Relaxed structures: Mg2CdGeS4

Biaxial strain was applied to Mg2CdGeS4 in the (001) plane. Positive strain is tensile. Indices refer to the conventional cell of the ordered crystal (Cm). On the tetragonal axes of the simpler crystal in which S and Ge aren't told apart, (001) is of the type {001}. The atoms and the rest of the lattice relaxed, so that the only stress is the imposed one.

Mg2CdGeS4 (Cm), relaxed in r2SCAN+rVV10 (VASP) (doubtful: two programs disagree under rev-vdW-DF2):
{"group": "Cm", "cell": {"a": 5.317, "b": 5.304, "c": 10.688, "beta": 90.17}, "sites": [["Cd", "2a", 0.1304, 0.5, 0.2369], ["Ge", "2a", 0.1206, 0, 0.9775], ["Mg", "2a", 0.1329, 0, 0.4918], ["Mg", "2a", 0.1368, 0.5, 0.7363], ["S", "2a", 0.1326, 0, 0.2536], ["S", "2a", 0.1337, 0.5, 0.5014], ["S", "2a", 0.1386, 0, 0.7409], ["S", "2a", 0.1576, 0.5, 0.9786]]}

Mg2CdGeS4 (Cm), +1% biaxial strain in the (001) plane, relaxed in r2SCAN+rVV10 (VASP):
{"group": "Cm", "cell": {"a": 5.369, "b": 5.357, "c": 10.625, "beta": 90.19}, "sites": [["Cd", "2a", 0.1292, 0.5, 0.2385], ["Ge", "2a", 0.1192, 0, 0.9783], ["Mg", "2a", 0.1322, 0, 0.4919], ["Mg", "2a", 0.1364, 0.5, 0.7363], ["S", "2a", 0.1322, 0, 0.2528], ["S", "2a", 0.1335, 0.5, 0.5004], ["S", "2a", 0.1391, 0, 0.7397], ["S", "2a", 0.1613, 0.5, 0.9789]]}

Mg2CdGeS4 (Cm), +1% biaxial strain in the (001) plane, relaxed in rev-vdW-DF2 (VASP):
{"group": "Cm", "cell": {"a": 5.388, "b": 5.382, "c": 10.652, "beta": 90.14}, "sites": [["Cd", "2a", 0.1308, 0.5, 0.2388], ["Ge", "2a", 0.1231, 0, 0.9806], ["Mg", "2a", 0.1333, 0, 0.492], ["Mg", "2a", 0.1362, 0.5, 0.7364], ["S", "2a", 0.1332, 0, 0.2518], ["S", "2a", 0.1343, 0.5, 0.4994], ["S", "2a", 0.1384, 0, 0.7386], ["S", "2a", 0.1539, 0.5, 0.9794]]}

Mg2CdGeS4 (Cm), +1% biaxial strain in the (001) plane, relaxed in vdW-DF-C09 (SIESTA) (doubtful):
{"group": "Cm", "cell": {"a": 5.373, "b": 5.374, "c": 10.617, "beta": 90.08}, "sites": [["Cd", "2a", 0.1326, 0.5, 0.2385], ["Ge", "2a", 0.1303, 0, 0.9848], ["Mg", "2a", 0.1347, 0, 0.4911], ["Mg", "2a", 0.1352, 0.5, 0.7372], ["S", "2a", 0.1341, 0, 0.2485], ["S", "2a", 0.1349, 0.5, 0.496], ["S", "2a", 0.1365, 0, 0.7385], ["S", "2a", 0.1448, 0.5, 0.9823]]}

Mg2CdGeS4 (Cm), +2% biaxial strain in the (001) plane, relaxed in r2SCAN+rVV10 (VASP):
{"group": "Cm", "cell": {"a": 5.423, "b": 5.41, "c": 10.569, "beta": 90.21}, "sites": [["Cd", "2a", 0.1281, 0.5, 0.2396], ["Ge", "2a", 0.1175, 0, 0.9791], ["Mg", "2a", 0.1314, 0, 0.492], ["Mg", "2a", 0.1356, 0.5, 0.7362], ["S", "2a", 0.1322, 0, 0.2523], ["S", "2a", 0.1337, 0.5, 0.4997], ["S", "2a", 0.1399, 0, 0.7387], ["S", "2a", 0.1646, 0.5, 0.9793]]}

Mg2CdGeS4 (Cm), +2% biaxial strain in the (001) plane, relaxed in rev-vdW-DF2 (VASP):
{"group": "Cm", "cell": {"a": 5.441, "b": 5.435, "c": 10.6, "beta": 90.17}, "sites": [["Cd", "2a", 0.1294, 0.5, 0.2397], ["Ge", "2a", 0.1209, 0, 0.9811], ["Mg", "2a", 0.1327, 0, 0.4921], ["Mg", "2a", 0.1355, 0.5, 0.7363], ["S", "2a", 0.1331, 0, 0.2515], ["S", "2a", 0.1345, 0.5, 0.4988], ["S", "2a", 0.1393, 0, 0.7378], ["S", "2a", 0.1576, 0.5, 0.9797]]}

Mg2CdGeS4 (Cm), +2% biaxial strain in the (001) plane, relaxed in vdW-DF-C09 (SIESTA) (doubtful):
{"group": "Cm", "cell": {"a": 5.426, "b": 5.427, "c": 10.575, "beta": 90.15}, "sites": [["Cd", "2a", 0.1302, 0.5, 0.2389], ["Ge", "2a", 0.1277, 0, 0.9855], ["Mg", "2a", 0.1338, 0, 0.4912], ["Mg", "2a", 0.1352, 0.5, 0.7371], ["S", "2a", 0.1331, 0, 0.2483], ["S", "2a", 0.1344, 0.5, 0.4955], ["S", "2a", 0.1374, 0, 0.7378], ["S", "2a", 0.1513, 0.5, 0.9826]]}

Mg2CdGeS4 (Cm), +3% biaxial strain in the (001) plane, relaxed in r2SCAN+rVV10 (VASP) (doubtful: two programs disagree under rev-vdW-DF2):
{"group": "Cm", "cell": {"a": 5.476, "b": 5.463, "c": 10.516, "beta": 90.21}, "sites": [["Cd", "2a", 0.1268, 0.5, 0.2403], ["Ge", "2a", 0.1158, 0, 0.9797], ["Mg", "2a", 0.1301, 0, 0.4921], ["Mg", "2a", 0.1342, 0.5, 0.7361], ["S", "2a", 0.1326, 0, 0.252], ["S", "2a", 0.1346, 0.5, 0.4991], ["S", "2a", 0.1412, 0, 0.738], ["S", "2a", 0.1679, 0.5, 0.9796]]}

Mg2CdGeS4 (Cm), +3% biaxial strain in the (001) plane, relaxed in rev-vdW-DF2 (VASP) (doubtful: two programs disagree under rev-vdW-DF2):
{"group": "Cm", "cell": {"a": 5.495, "b": 5.488, "c": 10.552, "beta": 90.19}, "sites": [["Cd", "2a", 0.1272, 0.5, 0.2403], ["Ge", "2a", 0.1182, 0, 0.9816], ["Mg", "2a", 0.1312, 0, 0.4921], ["Mg", "2a", 0.134, 0.5, 0.7362], ["S", "2a", 0.1331, 0, 0.2513], ["S", "2a", 0.1353, 0.5, 0.4983], ["S", "2a", 0.1409, 0, 0.7371], ["S", "2a", 0.1631, 0.5, 0.98]]}

Mg2CdGeS4 (Cm), +3% biaxial strain in the (001) plane, relaxed in vdW-DF-C09 (SIESTA) (doubtful):
{"group": "Cm", "cell": {"a": 5.479, "b": 5.481, "c": 10.532, "beta": 90.16}, "sites": [["Cd", "2a", 0.3717, 0, 0.7607], ["Ge", "2a", 0.3755, 0.5, 0.0139], ["Mg", "2a", 0.3656, 0, 0.2631], ["Mg", "2a", 0.3672, 0.5, 0.5087], ["S", "2a", 0.3438, 0, 0.0171], ["S", "2a", 0.3612, 0.5, 0.2628], ["S", "2a", 0.3652, 0, 0.505], ["S", "2a", 0.3667, 0.5, 0.7517]]}

Mg2CdGeS4 (Cm), +3% biaxial strain in the (001) plane, other dimensions held, relaxed in r2SCAN+rVV10 (VASP):
{"group": "Cm", "cell": {"a": 5.476, "b": 5.463, "c": 10.686, "beta": 90.17}, "sites": [["Cd", "2a", 0.1289, 0.5, 0.2402], ["Ge", "2a", 0.1138, 0, 0.9768], ["Mg", "2a", 0.131, 0, 0.4918], ["Mg", "2a", 0.1347, 0.5, 0.7359], ["S", "2a", 0.1333, 0, 0.254], ["S", "2a", 0.1343, 0.5, 0.5008], ["S", "2a", 0.1402, 0, 0.7391], ["S", "2a", 0.1668, 0.5, 0.9784]]}

Mg2CdGeS4 (Cm), +3% biaxial strain in the (001) plane, other dimensions held, relaxed in rev-vdW-DF2 (VASP):
{"group": "Cm", "cell": {"a": 5.495, "b": 5.488, "c": 10.711, "beta": 90.11}, "sites": [["Cd", "2a", 0.1293, 0.5, 0.2403], ["Ge", "2a", 0.1169, 0, 0.9792], ["Mg", "2a", 0.1319, 0, 0.4919], ["Mg", "2a", 0.1346, 0.5, 0.7361], ["S", "2a", 0.1338, 0, 0.2527], ["S", "2a", 0.1349, 0.5, 0.4997], ["S", "2a", 0.1401, 0, 0.738], ["S", "2a", 0.1617, 0.5, 0.979]]}

Mg2CdGeS4 (Cm), +3% biaxial strain in the (001) plane, other dimensions held, relaxed in vdW-DF-C09 (SIESTA) (doubtful):
{"group": "Cm", "cell": {"a": 5.479, "b": 5.481, "c": 10.662, "beta": 90.01}, "sites": [["Cd", "2a", 0.3698, 0, 0.7608], ["Ge", "2a", 0.377, 0.5, 0.0152], ["Mg", "2a", 0.3651, 0, 0.2631], ["Mg", "2a", 0.3675, 0.5, 0.509], ["S", "2a", 0.3446, 0, 0.0174], ["S", "2a", 0.3617, 0.5, 0.2622], ["S", "2a", 0.3654, 0, 0.5043], ["S", "2a", 0.3657, 0.5, 0.751]]}
